InGaAl8As4Sb6 (Pm)

This crystal was modelled from InAl4As2Sb3 (R3m; itself made from AlSb by substitution) by replacing 50% of the In by Ga in an ordered pattern.

How was it computed?
We optimised the atoms and lattice with plane-wave r2SCAN in VASP, keeping the symmetry. We then ran the hybrid HSE06 (VASP) on the result.

Computing times, on virtual CPUs of a shared Intel Xeon server
Method | k-points | One run
r2SCAN (VASP) | 5×3×1 | 4.5 min on 2 CPUs
revTPSS (VASP) | 5×3×1 | 8.5 min on 1 CPU
mTASK (VASP) | 5×3×1 | 27 min on 1 CPU
HSE06 (VASP) | 3×2×1 | 3.5 min on 6 CPUs
M05-2X (VASP) | 3×2×1 | 4.9 min on 6 CPUs
One run is the wall time to compute the 20-atom cell from scratch, at fixed geometry with those k-points, plus any analysis of its bands, orbitals and charges, which differs between methods.

Spin-orbit coupling is left out of the properties listed below, though the crystal holds Sb. Optical values are for the mean permittivity over polarisations, from direct transitions, broadened by 0.1 eV or more, and lack excitons, local fields and phonons. They have a k-mesh of their own (8×4×2), which can leave them a few per cent off. For HSE06 they come from the transitions of r2SCAN, all moved by the difference between the direct gaps, which can jump by a few tenths of an eV where that gap changes its k-point or its bands. The onset of absorption is not the band gap. In tests on known crystals, it was typically 23% too low in PBEsol and 8% too low in r2SCAN, but 9% too high with the hybrid HSE06.

Where are the atoms?
The crystal is monoclinic (Pm). Its primitive cell in POSCAR format:
InGaAl8As4Sb6
1.0
-2.1298 -3.689 0
-6.3741 3.6801 -0.0037
2.1173 -1.2224 -17.3702
Al As Ga In Sb
8 4 1 1 6
Direct
0 0.0052 0.0111
0.5 0.5019 0.0135
0.5 0.8986 0.1942
0 0.3978 0.197
0 0.8015 0.4028
0.5 0.3009 0.4055
0 0.1923 0.5891
0.5 0.7002 0.5865
0.5 0.8507 0.0519
0 0.3506 0.0553
0 0.1467 0.4469
0.5 0.6503 0.4445
0.5 0.1008 0.8007
0 0.5999 0.7972
0 0.7508 0.2493
0.5 0.2494 0.2518
0.5 0.0496 0.6473
0 0.5461 0.637
0 0.9645 0.8574
0.5 0.4424 0.8608

What does the calculation predict?
Property | r2SCAN | HSE06
Band gap (eV) | 0.37 | 0.67
Formation energy (eV/atom) | −0.341 | n/a
Volume per atom (Å³) | 27.23 | n/a
Onset of strong absorption (10 per μm), in eV | 2.35 | 2.59

In r2SCAN the valence edge is mainly Sb p; the conduction edge is mainly Al s and As s. M05-2X typically makes a semiconductor's gap 2.1 eV too wide. The hybrid M05-2X in the program VASP disagrees on the band gap, giving 2.65 eV. mTASK in the program VASP disagrees on the band gap, giving 1.29 eV.

What is known of its stability?
At 0 K, PBEsol in the program VASP finds no imaginary vibration at the zone centre.